Crystal record: Li2LaYSe4 (P2/m)

This crystal was modelled from Na2LaYSe4 (P2/m) by replacing Na by Li.

How was it computed?
We optimised the atoms and lattice with plane-wave r2SCAN in our DFT code, keeping the symmetry. We then ran the hybrid HSE06 (VASP) on the result. For comparison we relaxed it with PBEsol (our DFT code).

Computing times, on virtual CPUs of a shared AMD EPYC server
Method | k-points | One run
r2SCAN (our DFT code) | 4×6×4 | 43 s on 1 CPU
PBEsol (our DFT code) | 4×6×4 | 33 s on 1 CPU
r2SCAN+D3(BJ) (our DFT code) | 4×6×4 | 27 s on 1 CPU
MGGAC (VASP) | 4×6×4 | not given
r2SCAN0 (VASP) | 2×3×2 | not given
HSE06 (VASP) | 2×3×2 | not given
One run is the wall time to compute the 8-atom cell from scratch, at fixed geometry with those k-points, plus any analysis of its bands, orbitals and charges, which differs between methods.

Where are the atoms?
data_Li2LaYSe4
_symmetry_space_group_name_H-M 'P2/m'
_symmetry_Int_Tables_number 10
_cell_length_a 6.945
_cell_length_b 4.18
_cell_length_c 7.253
_cell_angle_alpha 90
_cell_angle_beta 110.38
_cell_angle_gamma 90
loop_
_atom_site_label
_atom_site_fract_x
_atom_site_fract_y
_atom_site_fract_z
Li1 0 0 0
Li2 0 0.5 0.5
Se1 0.2423 0 0.7355
Se2 0.2468 0.5 0.2593
Y1 0.5 0 0.5
La1 0.5 0.5 0

What does the calculation predict?
Property | Method and value
Band gap (eV) | r2SCAN gives 2.03, HSE06 gives 2.41, PBEsol gives 1.43
Formation energy (eV/atom) | r2SCAN gives −1.962, PBEsol gives −1.707
Volume per atom (Å³) | r2SCAN gives 24.68, PBEsol gives 23.58
Mean static permittivity | r2SCAN gives 23.6, PBEsol gives 20.3
Bulk modulus (GPa) | PBEsol gives 43
Harmonic-mean hole mass (m_e) | r2SCAN gives 0.80, PBEsol gives 0.67

In r2SCAN the gap is nearly direct; the valence edge is mainly Se p; the conduction edge is mainly Y d and La d. r2SCAN0 typically makes a semiconductor's gap 0.7 eV too wide. The hybrid r2SCAN0 in the program VASP disagrees on the band gap, giving 3.39 eV.

What is known of its stability?
At 0 K, r2SCAN finds no imaginary vibration at the zone centre.